TbV4Ge2 (P42/mnm)

The starting structure is that of GdRe4Si2 (P42/mnm), with Gd replaced by Tb, Re replaced by V, and Si replaced by Ge.

Method
VASP relaxed the atoms and the lattice in PBE, with PBE PAW potentials (V_pv, Ge_d, Tb_3), a 520 eV cutoff, Gaussian smearing of 0.1 eV and 3×3×8 k-points along the computed cell's own vectors. The spins are collinear and spin–orbit coupling is left out, so no moment has an orbital part. An atom's moment is the part within a sphere round it, so the atoms' moments needn't add up to the cell's.

Computing times, on virtual CPUs of a shared Intel Xeon server
Method | k-points | Work | Runs | Total CPU time
PBE (VASP) | 3×3×8 | 1 cell of 14 atoms, relaxed | 6 | 7.8 h
A total includes any relaxation, mostly from another method's geometry, and further runs for band edges, spin states, other properties or references, whose cells and meshes can differ.

The atoms moved far, or the cell changed much in shape, as it relaxed. So its bonds may not be those of the starting structure. The 4f electrons of Tb are frozen in the core, as in Tb³⁺, so no computed moment includes theirs. By Hund's rules the free ion has 9 μB, from spin and orbit together, and a crystal's field can lower that. The PBE formation energy is against the pure elements, each relaxed by the same method, and has no fitted corrections. In a test on known compounds, such values lay typically 0.05 eV per atom from measured enthalpies, and over 0.18 in one case of ten. It doesn't show whether the crystal is stable against other compounds.

Structure
The crystal is tetragonal (P42/mnm). Its 14-atom cell in POSCAR format:
TbV4Ge2
1.0
8.2997 0 0
0 8.2997 0
0 0 3.3861
V Ge Tb
8 4 2
Direct
0.5691 0.1542 0.5
0.4309 0.8458 0.5
0.0691 0.3458 0
0.9309 0.6542 0
0.1542 0.5691 0.5
0.8458 0.4309 0.5
0.3458 0.0691 0
0.6542 0.9309 0
0.7107 0.7107 0.5
0.2893 0.2893 0.5
0.2107 0.7893 0
0.7893 0.2107 0
0.5 0.5 0
0 0 0.5

Spin moments in μB, without the 4f electrons of Tb, in the same order of atoms:
PBE: 0.00 0.00 0.00 0.00 0.00 0.00 0.00 0.00 0.00 0.00 0.00 0.00 0.00 0.00

Results
Net spin moment of the 14-atom cell, without the 4f electrons of Tb: PBE gives 0.00 μB
Formation energy: PBE gives −0.317 eV/atom
Volume: PBE gives 16.66 Å³ per atom

In PBE the state given has no atom with a moment of 0.1 μB or more, and no gap or one of under 0.1 eV. Its spins started with sizes of 2.5 μB on V. The crystal was first relaxed from a start with parallel spins, and two other patterns of signs were then tried at that geometry. Both ended with much the same moments as the first. An order that wasn't tried may lie lower. The relaxation kept the symmetry of the atoms and their starting spins. Any distortions of under 0.02 Å were then averaged out.